Crystal record: KMn2As2 (I4/mmm)

KMn2As2 was built from KFe2As2 (I4/mmm) by replacing Fe by Mn.

The DFT code relaxed the cell in PBE, with the DFT code's soft PAW datasets, plane waves to 420 eV, Gaussian smearing of 0.1 eV. A copy was also relaxed with the machine-learned potential MACE-MPA-0.

Computing times, on virtual CPUs of a shared Intel Xeon (Granite Rapids) server
Method | k-points | One run
PBE | 11×11×11 | 2.6 min on 2 CPUs
MACE-MPA-0 | n/a | under 1 s on 1 CPU
One run is the wall time to compute the 5-atom cell from scratch, at fixed geometry with those k-points, plus any analysis of its bands, orbitals and charges, which differs between methods.

The density of states is a broadened average over interpolated bands, and can be 20% or more from the value at the Fermi level itself. The formation energy's elemental references include antiferromagnetic fcc Mn. Bulk KMn2As2 was computed with parallel spins. At its relaxed geometry under PBE, the lower of two antiparallel starts ends about 35 meV per magnetic atom lower, so the moment, gap and stability given are not the ground state's.

The crystal is tetragonal (I4/mmm). Its primitive cell in JSON:
{"lattice_angstrom": [[0.0, -3.8577, 0.0], [-3.8577, 0.0, 0.0], [1.9288, -1.9288, -6.9808]], "species": ["K", "Mn", "Mn", "As", "As"], "fractional": [[0.0, 0.0, 0.0], [0.75, 0.75, 0.5], [0.25, 0.25, 0.5], [0.6487, 0.3513, 0.7027], [0.3513, 0.6487, 0.2973]]}

At 0 K, MACE-MPA-0 finds no imaginary vibration in a supercell of 20 atoms.

Formation energy (eV/atom): PBE gives −0.336, MACE-MPA-0 gives −0.347
Spin moment per atom (μB): PBE gives 0.76
Volume per atom (Å³): PBE gives 20.78, MACE-MPA-0 gives 21.28
Bulk modulus (GPa): MACE-MPA-0 gives 31
Density of states at E_F (states/eV per atom): PBE gives 0.65

It has no band gap in PBE, and the states at the Fermi level are mainly Mn d.